Relaxed structures: C2Cl4N3P

In C2Cl4N3P, every P atom was replaced by As or Bi. Each began in the structure of C2Cl4N3P, and the atoms and the lattice relaxed within its symmetry.

C2Cl4N3As (Cmcm), relaxed in LDA (CP2K):
{"group": "Cmcm", "cell": {"a": 6.937, "b": 12.513, "c": 8.429}, "sites": [["As", "4c", 0, 0.028, 0.75], ["C", "8f", 0, 0.2117, 0.6129], ["Cl", "8f", 0, 0.2962, 0.0509], ["Cl", "8g", 0.2448, 0.0735, 0.25], ["N", "4c", 0, 0.2646, 0.75], ["N", "8f", 0, 0.1104, 0.5774]]}

C2Cl4N3Bi (Cmcm), unstable to distortion according to a learned potential, relaxed in LDA (CP2K):
{"group": "Cmcm", "cell": {"a": 7.69, "b": 12.787, "c": 7.698}, "sites": [["Bi", "4c", 0, 0.0246, 0.25], ["C", "8f", 0, 0.1982, 0.5925], ["Cl", "8f", 0, 0.2979, 0.0604], ["Cl", "8g", 0.172, 0.4655, 0.75], ["N", "4c", 0, 0.2378, 0.75], ["N", "8f", 0, 0.1025, 0.5419]]}

C2Cl4N3As (Cmcm), held on the lattice of C2Cl4N3P, relaxed in LDA (CP2K):
{"group": "Cmcm", "cell": {"a": 6.752, "b": 12.472, "c": 8.425}, "sites": [["As", "4c", 0, 0.0287, 0.75], ["C", "8f", 0, 0.2124, 0.6126], ["Cl", "8f", 0, 0.2973, 0.051], ["Cl", "8g", 0.2499, 0.4265, 0.75], ["N", "4c", 0, 0.2651, 0.75], ["N", "8f", 0, 0.1109, 0.577]]}
